Ba2Ag2O2Se (Immm)

Ba2Ag2O2Se was modelled from Ba2Ag2S2Se (C2/m) by replacing S by O.

We optimised the atoms and lattice with plane-wave r2SCAN in VASP, keeping the symmetry. We then ran the hybrid HSE06 (VASP) on the result. For comparison we relaxed it with PBEsol (VASP).

Computing times, on virtual CPUs of a shared AMD EPYC server
Method | k-points | One run
r2SCAN (VASP) | 6×6×5 | not given
r2SCAN (GPAW) | 6×6×5 | 15 min on 8 CPUs
PBEsol (VASP) | 6×6×5 | not given
r2SCAN+D3(BJ) (VASP) | 6×6×5 | not given
OFR2 (VASP) | 6×6×5 | not given
M08-SO (VASP) | 4×4×3 | not given
HSE06 (VASP) | 4×4×3 | not given
One run is the wall time to compute the 7-atom cell from scratch, at fixed geometry with those k-points, plus any analysis of its bands, orbitals and charges, which differs between methods.

The cell's proportions changed by 28% as it relaxed. A machine-learned potential finds that this structure, once disturbed, distorts and gains at least 92 meV per atom.

The crystal is orthorhombic (Immm). Its primitive cell in extended XYZ format, in Å:
7
Lattice="7.7117 -2.0207 0.0867 7.7117 2.0207 0.0867 -1.8057 0 4.8728" pbc="T T T"
O 4.167 0 1.544
O 9.451 0 3.502
Se 0 0 0
Ag 0.393 0 2.917
Ag 13.224 0 2.13
Ba 3.508 0 4.071
Ba 10.11 0 0.975

Ba has 4 O at 2.61 to 2.76 and 2 Se at 3.26 Å.

At 0 K, PBEsol finds a vibration that is very soft or unstable.

Band gap (eV): r2SCAN gives 0.52, HSE06 gives 1.08, PBEsol gives 0.15
Formation energy (eV/atom): r2SCAN gives −1.545, PBEsol gives −1.397
Volume per atom (Å³): r2SCAN gives 21.79, PBEsol gives 20.93
Harmonic-mean electron mass (m_e): r2SCAN gives 0.246
Harmonic-mean hole mass (m_e): r2SCAN gives 0.96
Highest TO phonon at Γ (cm⁻¹): PBEsol gives 305

In r2SCAN the gap is nearly direct; the valence edge is mainly Se p; the conduction edge is mainly Ag s and O p. M08-SO typically makes a semiconductor's gap 1.7 eV too wide. The hybrid M08-SO in the program VASP disagrees on the band gap, giving 2.73 eV.